Relaxed structures: LiAgTa2O6

One point defect at a time was put into LiAgTa2O6: Ag vacancy; Ta-on-Ag antisite; Ta vacancy (site 2 of 2). The perfect cell has 40 atoms. Its lattice was held, and the atoms relaxed.

A neutral Ag vacancy in LiAgTa2O6 (R3), 40-atom cell, spin-polarized, relaxed in PBEsol (VASP):
{"group": "R3", "cell": {"a": 10.688, "c": 13.854}, "sites": [["Ag", "9b", 0.1683, 0.3435, 0.5775], ["Li", "3a", 0, 0, 0.7161], ["Li", "9b", 0.1659, 0.3361, 0.0449], ["O", "9b", 0.0035, 0.6956, 0.7582], ["O", "9b", 0.0327, 0.1681, 0.4268], ["O", "9b", 0.0464, 0.3797, 0.928], ["O", "9b", 0.0499, 0.8777, 0.928], ["O", "9b", 0.1259, 0.6749, 0.9293], ["O", "9b", 0.135, 0.4659, 0.4268], ["O", "9b", 0.1616, 0.1252, 0.5967], ["O", "9b", 0.1641, 0.0245, 0.0905], ["Ta", "3a", 0, 0, 0.0049], ["Ta", "3a", 0, 0, 0.4995], ["Ta", "9b", 0.0039, 0.5067, 0.0032], ["Ta", "9b", 0.1692, 0.3408, 0.831]]}

A neutral Ta-on-Ag antisite in LiAgTa2O6 (R3), 40-atom cell, spin-polarized, relaxed in PBEsol (VASP):
{"group": "R3", "cell": {"a": 10.688, "c": 13.854}, "sites": [["Ag", "9b", 0.0041, 0.5025, 0.2533], ["Li", "3a", 0, 0, 0.7124], ["Li", "9b", 0.1664, 0.3415, 0.057], ["O", "9b", 0.0022, 0.6934, 0.7536], ["O", "9b", 0.0029, 0.8237, 0.2545], ["O", "9b", 0.0308, 0.1667, 0.4249], ["O", "9b", 0.0434, 0.8702, 0.9274], ["O", "9b", 0.0483, 0.372, 0.9303], ["O", "9b", 0.1354, 0.4684, 0.424], ["O", "9b", 0.1635, 0.0182, 0.098], ["O", "9b", 0.1668, 0.1196, 0.5932], ["Ta", "3a", 0, 0, 0.0041], ["Ta", "3a", 0, 0, 0.1933], ["Ta", "3a", 0, 0, 0.5021], ["Ta", "9b", 0.0017, 0.4978, 0.008], ["Ta", "9b", 0.0059, 0.5046, 0.5033]]}

A neutral Ta vacancy (site 2 of 2) in LiAgTa2O6 (R3), 40-atom cell, spin-polarized, relaxed in PBEsol (VASP):
{"group": "R3", "cell": {"a": 10.688, "c": 13.854}, "sites": [["Ag", "3a", 0, 0, 0.3361], ["Ag", "9b", 0.0743, 0.5053, 0.2404], ["Li", "3a", 0, 0, 0.6872], ["Li", "9b", 0.0142, 0.499, 0.7184], ["O", "9b", 0.0039, 0.2022, 0.7525], ["O", "9b", 0.0174, 0.1779, 0.4251], ["O", "9b", 0.0192, 0.6679, 0.4272], ["O", "9b", 0.0412, 0.8672, 0.9222], ["O", "9b", 0.0459, 0.3776, 0.9215], ["O", "9b", 0.1468, 0.6767, 0.9304], ["O", "9b", 0.1667, 0.0351, 0.0839], ["O", "9b", 0.1746, 0.1254, 0.5994], ["Ta", "3a", 0, 0, 0.9926], ["Ta", "9b", 0.0115, 0.5186, 0.0102], ["Ta", "9b", 0.1647, 0.3365, 0.8291]]}
